Crystal record: Ga3Al5As4Sb4 (P3m1)

The starting structure is that of AlAs (P6_3mc), with 1/2 of the As replaced by Sb and 3/8 of the Al replaced by Ga in one ordered arrangement.

PBEsol: plane-wave DFT (GPAW), gave the structure
PET-OMat-S: machine-learned potential, relaxed for itself

Computing times, on virtual CPUs of a shared server
Method | k-points | One run
PBEsol (GPAW) | 7×7×1 | 2.4 min on 4 CPUs
r2SCAN+rVV10 (VASP) | 7×7×1 | not given
PBE0 (VASP) | 4×4×1 | not given
PET-OMat-S | n/a | under 1 s on 1 CPU
One run is the wall time to compute the 16-atom cell from scratch, at fixed geometry with those k-points, plus any analysis of its bands, orbitals and charges, which differs between methods.

The crystal is trigonal (P3m1). Its primitive cell in extended XYZ format, in Å:
16
Lattice="4.1762 0 0 -2.0881 -3.6167 0 0 0 -27.5162" pbc="T T T"
Al 0 -2.411 -24.07
Al 2.088 -1.206 -20.415
Al 2.088 -1.206 -13.537
Al 0 -2.411 -10.316
Al 0 -2.411 -3.433
Ga 2.088 -1.206 -0.193
Ga 0 -2.411 -17.176
Ga 2.088 -1.206 -7.067
As 2.088 -1.206 -17.945
As 2.088 -1.206 -11.064
As 0 -2.411 -7.839
As 0 -2.411 -0.959
Sb 2.088 -1.206 -25.058
Sb 0 -2.411 -21.416
Sb 0 -2.411 -14.53
Sb 2.088 -1.206 -4.42

Ga has 3 As at 2.53 and 1 Sb at 2.65 Å.

Formation energy (eV/atom): PBEsol gives −0.197, PET-OMat-S gives −0.230
Bulk modulus (GPa): PET-OMat-S gives 52

At 0 K, PET-OMat-S finds no imaginary vibration in a supercell of 64 atoms.